Orthorhombic Ru2CoAl3 from first principles

The starting structure is that of RuAl (Pm-3m), with 1/3 of the Ru replaced by Co in one ordered arrangement.

The geometry is from PBE (our DFT code, 420 eV cutoff) under symmetry constraints. Single-point runs followed with r2SCAN (VASP). Values from the machine-learned potential PET-OMat-S follow a separate relaxation.

Computing times, on virtual CPUs of a shared Intel Xeon (Granite Rapids) server
Method | k-points | One run
PBE (our DFT code) | 10×7×3 | 77 s on 1 CPU
r2SCAN (VASP) | 10×7×3 | not given
PET-OMat-S | n/a | under 1 s on 1 CPU
One run is the wall time to compute the 12-atom cell from scratch, at fixed geometry with those k-points, plus any analysis of its bands, orbitals and charges, which differs between methods.

The density of states is a broadened average over interpolated bands, and can be 20% or more from the value at the Fermi level itself. The orbitals' densities at the program's own Fermi level add up to more than the PBE density of states. Two such values in three are over 10% too low, and some by half. The properties listed below are for a state with no moment on Co.

Formation energy (eV/atom): PBE gives −0.628, PET-OMat-S gives −0.623
Volume per atom (Å³): PBE gives 12.99, PET-OMat-S gives 12.99
Bulk modulus (GPa): PBE gives 194, PET-OMat-S gives 187
Density of states within 0.4 eV of E_F (states/eV per atom): PBE gives 0.66, r2SCAN gives 0.58
Shear modulus (GPa): PBE gives 108, PET-OMat-S gives 104
Highest phonon at Γ (cm⁻¹): PBE gives 376, PET-OMat-S gives 378

It has no band gap in PBE, and the states at the Fermi level are mainly Ru d and Co d.

At 0 K, PBE finds no imaginary vibration at the zone centre.

The crystal is orthorhombic (Pmmm). Its primitive cell in fractional coordinates:
a, b, c = 2.982, 4.176, 12.519 Å; α, β, γ = 90°, 90°, 90°
Al 0 0 0.6645
Al 0 0.5 0.5
Al 0 0 0.3355
Al 0 0.5 0.1715
Al 0 0 0
Al 0 0.5 0.8285
Co 0.5 0.5 0.6643
Co 0.5 0.5 0.3357
Ru 0.5 0 0.5
Ru 0.5 0 0.1715
Ru 0.5 0.5 0
Ru 0.5 0 0.8285